Crystal record: FePtSi (P63/mmc)

FePtSi was modelled from FeNiSi (P63/mmc) by replacing Ni by Pt.

We optimised the atoms and lattice with plane-wave PBEsol in our DFT code, keeping the symmetry. We then ran mBEEF (VASP) on the result. For comparison we relaxed it with the hybrid HSE06 (our DFT code) and the machine-learned potential PET-OMat-S.

Computing times, on virtual CPUs of a shared AMD EPYC server
Method | k-points | One run
PBEsol (our DFT code) | 12×12×8 | 65 s on 1 CPU
mBEEF (VASP) | 12×12×8 | not given
r2SCAN (our DFT code) | 12×12×8 | 62 s on 1 CPU
HSE06 (our DFT code) | 10×10×7 | 42 s on 12 CPUs
PET-OMat-S | n/a | under 1 s on 1 CPU
PBEsol+DMFT (w2dynamics) | 16×16×12 | not given
One run is the wall time to compute the 6-atom cell from scratch, at fixed geometry with those k-points, plus any analysis of its bands, orbitals and charges, which differs between methods. DMFT's k-points and times are for primitive cells, which can have fewer atoms, and one run covers its bands and all the iterations of its loop.

A machine-learned potential finds that this structure, once disturbed, distorts and gains at least 50 meV per atom. HSE06 tends to make a metal's bands too wide and its moments too large, so a GGA is often nearer to measurement. mBEEF is a meta-GGA that was fitted to molecules, solids and adsorption together. The density of states is a broadened average over interpolated bands, and can be 20% or more from the value at the Fermi level itself. The spins were started parallel, and another order may lie lower.

Property | PBEsol | HSE06 | PET-OMat-S | mBEEF
Formation energy (eV/atom) | −0.410 | n/a | −0.367 | n/a
Spin moment per atom (μB) | 0.78 | 1.11 | n/a | 0.92
Volume per atom (Å³) | 12.96 | n/a | 13.55 | n/a
Density of states at E_F (states/eV per atom) | 0.88 | 0.35 | n/a | 0.64
Highest phonon at Γ (cm⁻¹) | 344 | n/a | 317 | n/a

It has no band gap in PBEsol, and the states at the Fermi level are mainly Fe d. It has none in HSE06 either. The hybrid M06-SX in the program VASP has no result, as it failed a test of convergence. Dynamical mean-field theory (PBEsol+DMFT in w2dynamics; U = 6.6 eV and J = 0.82 eV on Fe d) describes the paramagnet at 600 K. Such results depend on U and J. The paramagnet is a metal whose quasiparticles are damped, so its mass enhancement is rough. It has a mass enhancement of 3.5 and unscreened d moments of up to 1.8 μB.

At 0 K, PBEsol finds it unstable against strain.

The crystal is hexagonal (P63/mmc). Its primitive cell in JSON:
{"lattice_angstrom": [[4.1535, 0.0, 0.0], [-2.0768, 3.5971, 0.0], [0.0, 0.0, 5.2055]], "species": ["Si", "Si", "Fe", "Fe", "Pt", "Pt"], "fractional": [[0.3333, 0.6667, 0.75], [0.6667, 0.3333, 0.25], [0.0, 0.0, 0.0], [0.0, 0.0, 0.5], [0.3333, 0.6667, 0.25], [0.6667, 0.3333, 0.75]]}